Crystal record: Ca2ReO4 (I4/mmm)

Ca2ReO4 was modelled from Ca2MnO4 (I4/mmm) by replacing Mn by Re.

Method
Structure relaxed by r2SCAN in the program VASP. Also run on that structure: RPA@r2SCAN (VASP). Relaxed separately: PBEsol (Quantum ESPRESSO) and the machine-learned potential MACE-MPA-0.

Computing times, on virtual CPUs of a shared Intel Xeon server
Method | k-points | One run
r2SCAN (VASP) | 10×10×10 | not given
r2SCAN (GPAW) | 10×10×10 | 8.9 min on 8 CPUs
PBEsol (Quantum ESPRESSO) | 10×10×10 | not given
TASK (VASP) | 10×10×10 | not given
r2SCAN+rVV10 (VASP) | 10×10×10 | not given
r2SCAN+SOC (VASP) | 10×10×10 | not given
RPA@r2SCAN (VASP) | n/a | not given
MACE-MPA-0 | n/a | under 1 s on 1 CPU
One run is the wall time to compute the 7-atom cell from scratch, at fixed geometry with those k-points, plus any analysis of its bands, orbitals and charges, which differs between methods. The RPA's time for a cell covers about twenty starts of its program, on the primitive cell and several k-meshes, which count as one run.

A machine-learned potential finds that this structure, once disturbed, distorts and gains at least 24 meV per atom. The RPA's numerical error is about 5 meV per atom in a crystal with a clear gap and 15 in one without (40 in a magnetic metal), or at times three times that, so it doesn't resolve smaller differences. The density of states is a broadened average over interpolated bands, and can be 20% or more from the value at the Fermi level itself.

Structure
The crystal is tetragonal (I4/mmm). Its primitive cell in extended XYZ format, in Å:
7
Lattice="0 -3.8394 0 -3.8394 0 0 1.9197 -1.9197 -6.1376" pbc="T T T"
O 0 -1.92 0
O -1.92 0 0
O -1.92 -1.92 -4.053
O 0 -3.839 -2.084
Ca -1.92 -1.92 -1.846
Ca 0 -3.839 -4.291
Re 0 0 0

Properties
Property | r2SCAN | PBEsol | RPA@r2SCAN | MACE-MPA-0
Formation energy (eV/atom) | −2.444 | −2.341 | −2.402 | n/a
Volume per atom (Å³) | 12.93 | 12.63 | n/a | 13.18
Density of states at E_F (states/eV per atom) | 0.26 | 0.26 | n/a | n/a

It has no band gap in r2SCAN, and the states at the Fermi level are mainly Re d.

Stability
At 0 K, MACE-MPA-0 finds it unstable, with imaginary vibration at the zone centre (down to 65i cm⁻¹).